Relaxed structures: AlNbN2

Films of AlNbN2 with (11-20) faces were cut to different thicknesses. Each has the bulk's composition, and bare surfaces. Indices refer to the conventional cell of the ordered crystal (R-3m). The in-plane lattice was held at the bulk's, and all atoms relaxed.

The (11-20) surface of AlNbN2 (R-3m), 4.3 Å film, relaxed in LDA (VASP):
12
Lattice="5.4274 0 0 -1.5213 4.7387 0 0 0 15.8735" pbc="T T F"
N 0.885 1.183 6.519
N 3.021 3.556 6.519
Nb 2.714 0 6.619
Al -0.761 2.369 6.589
Al 0 0 7.937
N 3.829 1.217 7.937
Nb 1.953 2.369 7.937
N 0.077 3.522 7.937
Nb 2.714 0 9.255
Al -0.761 2.369 9.284
N 0.885 1.183 9.355
N 3.021 3.556 9.355

The (11-20) surface of AlNbN2 (R-3m), 5.7 Å film, relaxed in LDA (VASP):
16
Lattice="5.4274 0 0 -1.5213 4.7387 0 0 0 17.3102" pbc="T T F"
N 0.929 1.174 6.525
N 2.977 3.565 6.525
Nb 2.714 0 6.633
Al -0.761 2.369 6.614
Al 0 0 7.767
N 3.854 1.236 7.883
N 0.052 3.503 7.883
Nb 1.953 2.369 8.002
Nb 2.714 0 9.309
N 0.813 1.134 9.427
N 3.093 3.605 9.427
Al -0.761 2.369 9.543
Al 0 0 10.696
Nb 1.953 2.369 10.677
N 3.738 1.195 10.785
N 0.168 3.543 10.785

The (11-20) surface of AlNbN2 (R-3m), 7.2 Å film, relaxed in LDA (VASP):
20
Lattice="5.4274 0 0 -1.5213 4.7387 0 0 0 18.7469" pbc="T T F"
N 0.858 1.2 6.515
N 3.048 3.539 6.515
Nb 2.714 0 6.632
Al -0.761 2.369 6.595
Al 0 0 7.846
Nb 1.953 2.369 7.783
N 3.843 1.213 7.905
N 0.063 3.526 7.905
Nb 2.714 0 9.373
N 0.831 1.147 9.373
Al -0.761 2.369 9.373
N 3.075 3.592 9.373
N 3.843 1.213 10.842
N 0.063 3.526 10.842
Al 0 0 10.901
Nb 1.953 2.369 10.964
Nb 2.714 0 12.115
N 0.858 1.2 12.232
Al -0.761 2.369 12.152
N 3.048 3.539 12.232

The (11-20) surface of AlNbN2 (R-3m), 8.6 Å film, relaxed in LDA (VASP):
24
Lattice="5.4274 0 0 -1.5213 4.7387 0 0 0 20.1837" pbc="T T F"
N 0.871 1.208 6.504
N 3.035 3.53 6.504
Nb 2.714 0 6.612
Al -0.761 2.369 6.625
Al 0 0 7.799
N 3.859 1.225 7.901
Nb 1.953 2.369 7.861
N 0.047 3.514 7.901
Nb 2.714 0 9.241
N 0.846 1.138 9.386
Al -0.761 2.369 9.431
N 3.06 3.6 9.386
Al 0 0 10.752
N 3.821 1.231 10.798
N 0.085 3.508 10.798
Nb 1.953 2.369 10.943
Nb 2.714 0 12.323
N 0.808 1.145 12.283
N 3.098 3.594 12.283
Al -0.761 2.369 12.385
Al 0 0 13.559
Nb 1.953 2.369 13.572
N 3.795 1.161 13.679
N 0.111 3.578 13.679
